Relaxed structures: Cu2ZnSnSe4

In Cu2ZnSnSe4, one Cu atom in 8 (site 1 of 2) was replaced by Co, Ni or Cd. All runs used one cell of 32 atoms, in which the atoms and the lattice relaxed.

Cu2ZnSnSe4 (I-4), relaxed in HISS:
{"group": "I-4", "cell": {"a": 5.711, "c": 11.355}, "sites": [["Cu", "2a", 0, 0, 0], ["Cu", "2d", 0, 0.5, 0.75], ["Se", "8g", 0.2416, 0.7445, 0.8785], ["Sn", "2c", 0, 0.5, 0.25], ["Zn", "2b", 0, 0, 0.5]]}

Co substituting for Cu (site 1 of 2) in Cu2ZnSnSe4 (I-4), 1 in 8, spin-polarized, relaxed in r2SCAN:
{"group": "I-4", "cell": {"a": 8.089, "c": 22.769}, "sites": [["Co", "2a", 0, 0, 0], ["Cu", "2b", 0, 0, 0.5], ["Cu", "2c", 0, 0.5, 0.25], ["Cu", "2d", 0, 0.5, 0.75], ["Cu", "8g", 0.2475, 0.25, 0.8753], ["Se", "8g", 0.0141, 0.754, 0.0594], ["Se", "8g", 0.0144, 0.7544, 0.5599], ["Se", "8g", 0.0164, 0.2531, 0.8092], ["Se", "8g", 0.0172, 0.255, 0.3103], ["Sn", "8g", 0.2477, 0.2508, 0.6263], ["Zn", "4e", 0, 0, 0.251], ["Zn", "4f", 0, 0.5, 0.502]]}

Co substituting for Cu (site 1 of 2) in Cu2ZnSnSe4 (I-4), 1 in 8, spin-polarized, relaxed in PBEsol:
{"group": "I-4", "cell": {"a": 8.018, "c": 22.58}, "sites": [["Co", "2a", 0, 0, 0], ["Cu", "2b", 0, 0, 0.5], ["Cu", "2c", 0, 0.5, 0.25], ["Cu", "2d", 0, 0.5, 0.75], ["Cu", "8g", 0.2469, 0.2495, 0.8755], ["Se", "8g", 0.0157, 0.7553, 0.5597], ["Se", "8g", 0.0169, 0.254, 0.809], ["Se", "8g", 0.0184, 0.7593, 0.0577], ["Se", "8g", 0.0195, 0.2565, 0.3102], ["Sn", "8g", 0.2489, 0.2499, 0.1254], ["Zn", "4e", 0, 0, 0.2512], ["Zn", "4f", 0, 0.5, 0.5013]]}

Co substituting for Cu (site 1 of 2) in Cu2ZnSnSe4 (I-4), 1 in 8, spin-polarized, relaxed in HISS:
{"group": "I-4", "cell": {"a": 8.106, "c": 22.799}, "sites": [["Co", "2a", 0, 0, 0], ["Cu", "2b", 0, 0, 0.5], ["Cu", "2c", 0, 0.5, 0.25], ["Cu", "2d", 0, 0.5, 0.75], ["Cu", "8g", 0.248, 0.7481, 0.6252], ["Se", "8g", 0.0085, 0.7499, 0.0609], ["Se", "8g", 0.0096, 0.7521, 0.5605], ["Se", "8g", 0.0101, 0.2512, 0.8102], ["Se", "8g", 0.0114, 0.2519, 0.3107], ["Sn", "8g", 0.2462, 0.2499, 0.6264], ["Zn", "4e", 0, 0, 0.2503], ["Zn", "4f", 0, 0.5, 0.5022]]}

Ni substituting for Cu (site 1 of 2) in Cu2ZnSnSe4 (I-4), 1 in 8, spin-polarized, relaxed in r2SCAN:
{"group": "I-4", "cell": {"a": 8.087, "c": 22.596}, "sites": [["Cu", "2b", 0, 0, 0.5], ["Cu", "2c", 0, 0.5, 0.25], ["Cu", "2d", 0, 0.5, 0.75], ["Cu", "8g", 0.2482, 0.2485, 0.8753], ["Ni", "2a", 0, 0, 0], ["Se", "8g", 0.0119, 0.2532, 0.8099], ["Se", "8g", 0.0132, 0.7541, 0.5601], ["Se", "8g", 0.014, 0.2548, 0.3105], ["Se", "8g", 0.014, 0.7553, 0.0581], ["Sn", "8g", 0.2488, 0.2506, 0.1244], ["Zn", "4e", 0, 0, 0.2506], ["Zn", "4f", 0, 0.5, 0.5008]]}

Cd substituting for Cu (site 1 of 2) in Cu2ZnSnSe4 (I-4), 1 in 8, relaxed in r2SCAN:
{"group": "I-4", "cell": {"a": 8.151, "c": 22.924}, "sites": [["Cd", "2a", 0, 0, 0], ["Cu", "2b", 0, 0, 0.5], ["Cu", "2c", 0, 0.5, 0.25], ["Cu", "2d", 0, 0.5, 0.75], ["Cu", "8g", 0.2415, 0.7517, 0.6276], ["Se", "8g", 0.0156, 0.2515, 0.3078], ["Se", "8g", 0.0161, 0.2551, 0.8095], ["Se", "8g", 0.0161, 0.7354, 0.0658], ["Se", "8g", 0.0166, 0.7548, 0.5595], ["Sn", "8g", 0.2422, 0.2482, 0.6276], ["Zn", "4e", 0, 0, 0.2482], ["Zn", "4f", 0, 0.5, 0.5023]]}

Cd substituting for Cu (site 1 of 2) in Cu2ZnSnSe4 (I-4), 1 in 8, relaxed in PBEsol:
{"group": "I-4", "cell": {"a": 8.098, "c": 22.745}, "sites": [["Cd", "2a", 0, 0, 0], ["Cu", "2b", 0, 0, 0.5], ["Cu", "2c", 0, 0.5, 0.25], ["Cu", "2d", 0, 0.5, 0.75], ["Cu", "8g", 0.2414, 0.752, 0.6275], ["Se", "8g", 0.018, 0.2526, 0.3073], ["Se", "8g", 0.0186, 0.7355, 0.0658], ["Se", "8g", 0.0188, 0.2564, 0.8091], ["Se", "8g", 0.0188, 0.7561, 0.5591], ["Sn", "8g", 0.2422, 0.2484, 0.6277], ["Zn", "4e", 0, 0, 0.2481], ["Zn", "4f", 0, 0.5, 0.5025]]}
